Relaxed structures: Mg3Hg2STe4

In Mg3Hg2STe4, a fraction x of the S atoms was replaced by Se. Every composition used one cell of 20 atoms with 2 of these sites, and the atoms and the lattice relaxed.

Mg3Hg2STe4 (Cm), relaxed in HSE06:
{"group": "Cm", "cell": {"a": 7.772, "b": 4.51, "c": 18.518, "beta": 97.89}, "sites": [["Hg", "2a", 0.0046, 0, 0.0162], ["Hg", "2a", 0.2976, 0.5, 0.3937], ["Mg", "2a", 0.1026, 0.5, 0.8053], ["Mg", "2a", 0.2001, 0, 0.5995], ["Mg", "2a", 0.3949, 0, 0.1838], ["S", "2a", 0.0524, 0, 0.1563], ["Te", "2a", 0.1521, 0.5, 0.9581], ["Te", "2a", 0.2513, 0, 0.7527], ["Te", "2a", 0.3491, 0.5, 0.5479], ["Te", "2a", 0.4453, 0, 0.3365]]}

Mg3Hg2STe4 (Cm), relaxed in PBEsol:
{"group": "Cm", "cell": {"a": 7.725, "b": 4.493, "c": 18.372, "beta": 97.81}, "sites": [["Hg", "2a", 0.0047, 0, 0.0173], ["Hg", "2a", 0.2974, 0.5, 0.3927], ["Mg", "2a", 0.103, 0.5, 0.8059], ["Mg", "2a", 0.1998, 0, 0.599], ["Mg", "2a", 0.395, 0, 0.1825], ["S", "2a", 0.053, 0, 0.1575], ["Te", "2a", 0.1521, 0.5, 0.9593], ["Te", "2a", 0.2514, 0, 0.7528], ["Te", "2a", 0.3485, 0.5, 0.5469], ["Te", "2a", 0.4451, 0, 0.3361]]}

Mg3Hg2STe4 (Cm), relaxed in r2SCAN:
{"group": "Cm", "cell": {"a": 7.775, "b": 4.512, "c": 18.531, "beta": 97.87}, "sites": [["Hg", "2a", 0.2022, 0, 0.6061], ["Hg", "2a", 0.4955, 0.5, 0.9836], ["Mg", "2a", 0.105, 0.5, 0.8166], ["Mg", "2a", 0.2999, 0.5, 0.4006], ["Mg", "2a", 0.3976, 0, 0.195], ["S", "2a", 0.4473, 0.5, 0.8431], ["Te", "2a", 0.0547, 0.5, 0.6638], ["Te", "2a", 0.1508, 0, 0.4517], ["Te", "2a", 0.2488, 0.5, 0.2474], ["Te", "2a", 0.3481, 0, 0.0422]]}

Mg6Hg4SeSTe8 (Pm), relaxed in PBEsol:
{"group": "Pm", "cell": {"a": 7.767, "b": 4.515, "c": 18.405, "beta": 97.84}, "sites": [["Hg", "1a", 0.2008, 0, 0.6032], ["Hg", "1a", 0.996, 0, 0.9868], ["Hg", "1b", 0.4969, 0.5, 0.9848], ["Hg", "1b", 0.7038, 0.5, 0.6092], ["Mg", "1a", 0.3982, 0, 0.1946], ["Mg", "1a", 0.5924, 0, 0.8157], ["Mg", "1a", 0.7982, 0, 0.402], ["Mg", "1b", 0.1158, 0.5, 0.8147], ["Mg", "1b", 0.3025, 0.5, 0.4002], ["Mg", "1b", 0.8967, 0.5, 0.1963], ["S", "1b", 0.4478, 0.5, 0.8437], ["Se", "1a", 0.9462, 0, 0.8413], ["Te", "1a", 0.1508, 0, 0.4498], ["Te", "1a", 0.3493, 0, 0.0414], ["Te", "1a", 0.5511, 0, 0.6626], ["Te", "1a", 0.7481, 0, 0.2485], ["Te", "1b", 0.0572, 0.5, 0.6611], ["Te", "1b", 0.249, 0.5, 0.2465], ["Te", "1b", 0.6517, 0.5, 0.4543], ["Te", "1b", 0.8476, 0.5, 0.0432]]}

Mg6Hg4SeSTe8 (Pm), relaxed in r2SCAN:
{"group": "Pm", "cell": {"a": 7.815, "b": 4.533, "c": 18.568, "beta": 97.89}, "sites": [["Hg", "1a", 0.2005, 0, 0.6022], ["Hg", "1a", 0.9964, 0, 0.9875], ["Hg", "1b", 0.4971, 0.5, 0.9854], ["Hg", "1b", 0.7037, 0.5, 0.6081], ["Mg", "1a", 0.3987, 0, 0.1954], ["Mg", "1a", 0.5928, 0, 0.8149], ["Mg", "1a", 0.798, 0, 0.4015], ["Mg", "1b", 0.1155, 0.5, 0.814], ["Mg", "1b", 0.302, 0.5, 0.3998], ["Mg", "1b", 0.8972, 0.5, 0.197], ["S", "1b", 0.4476, 0.5, 0.844], ["Se", "1a", 0.9469, 0, 0.8422], ["Te", "1a", 0.15, 0, 0.4488], ["Te", "1a", 0.3498, 0, 0.0429], ["Te", "1a", 0.551, 0, 0.6625], ["Te", "1a", 0.7483, 0, 0.2486], ["Te", "1b", 0.057, 0.5, 0.6611], ["Te", "1b", 0.2491, 0.5, 0.2467], ["Te", "1b", 0.6508, 0.5, 0.4529], ["Te", "1b", 0.8478, 0.5, 0.0446]]}

Mg3Hg2SeTe4 (Cm), relaxed in HSE06:
{"group": "Cm", "cell": {"a": 7.849, "b": 4.554, "c": 18.609, "beta": 97.93}, "sites": [["Hg", "2a", 0.0027, 0, 0.0102], ["Hg", "2a", 0.2983, 0.5, 0.396], ["Mg", "2a", 0.1017, 0.5, 0.8026], ["Mg", "2a", 0.2001, 0, 0.5995], ["Mg", "2a", 0.3966, 0, 0.1885], ["Se", "2a", 0.0521, 0, 0.1559], ["Te", "2a", 0.151, 0.5, 0.9547], ["Te", "2a", 0.2511, 0, 0.752], ["Te", "2a", 0.3498, 0.5, 0.5498], ["Te", "2a", 0.4466, 0, 0.3408]]}

Mg3Hg2SeTe4 (Cm), relaxed in PBEsol:
{"group": "Cm", "cell": {"a": 7.805, "b": 4.539, "c": 18.456, "beta": 97.86}, "sites": [["Hg", "2a", 0.0028, 0, 0.0108], ["Hg", "2a", 0.298, 0.5, 0.3952], ["Mg", "2a", 0.1022, 0.5, 0.8031], ["Mg", "2a", 0.1997, 0, 0.599], ["Mg", "2a", 0.3967, 0, 0.1875], ["Se", "2a", 0.0526, 0, 0.1568], ["Te", "2a", 0.1511, 0.5, 0.9558], ["Te", "2a", 0.2513, 0, 0.7521], ["Te", "2a", 0.3491, 0.5, 0.5491], ["Te", "2a", 0.4464, 0, 0.3405]]}

Mg3Hg2SeTe4 (Cm), relaxed in r2SCAN:
{"group": "Cm", "cell": {"a": 7.852, "b": 4.556, "c": 18.617, "beta": 97.92}, "sites": [["Hg", "2a", 0.0025, 0, 0.0105], ["Hg", "2a", 0.2982, 0.5, 0.3961], ["Mg", "2a", 0.1017, 0.5, 0.8024], ["Mg", "2a", 0.2001, 0, 0.5994], ["Mg", "2a", 0.3967, 0, 0.1881], ["Se", "2a", 0.0525, 0, 0.1565], ["Te", "2a", 0.1508, 0.5, 0.9545], ["Te", "2a", 0.2512, 0, 0.752], ["Te", "2a", 0.3499, 0.5, 0.5502], ["Te", "2a", 0.4465, 0, 0.3404]]}
